Relaxed structures: MnBr2

Shear strain was applied to MnBr2 between [010] and [001]. The strain is the decrease of the right angle between them, in hundredths of a radian. Only the atoms relaxed in the strained cells.

MnBr2 (C2/m), +1.5% shear strain between [010] and [001], spin-polarized, relaxed in rev-vdW-DF2 (VASP):
{"group": "P-1", "cell": {"a": 3.824, "b": 3.824, "c": 6.208, "alpha": 89.78, "beta": 89.14, "gamma": 60.01}, "sites": [["Br", "2i", 0.3286, 0.3329, 0.2439], ["Mn", "1a", 0, 0, 0]]}

MnBr2 (C2/m), +3% shear strain between [010] and [001], spin-polarized, relaxed in rev-vdW-DF2 (VASP):
{"group": "P-1", "cell": {"a": 3.824, "b": 3.824, "c": 6.209, "alpha": 89.35, "beta": 88.28, "gamma": 60.01}, "sites": [["Br", "2i", 0.3238, 0.3327, 0.2439], ["Mn", "1a", 0, 0, 0]]}

MnBr2 (C2/m), +4.5% shear strain between [010] and [001], spin-polarized, relaxed in rev-vdW-DF2 (VASP):
{"group": "P-1", "cell": {"a": 3.824, "b": 3.825, "c": 6.209, "alpha": 87.42, "beta": 88.92, "gamma": 60.01}, "sites": [["Br", "2i", 0.3323, 0.3191, 0.2438], ["Mn", "1a", 0, 0, 0]]}
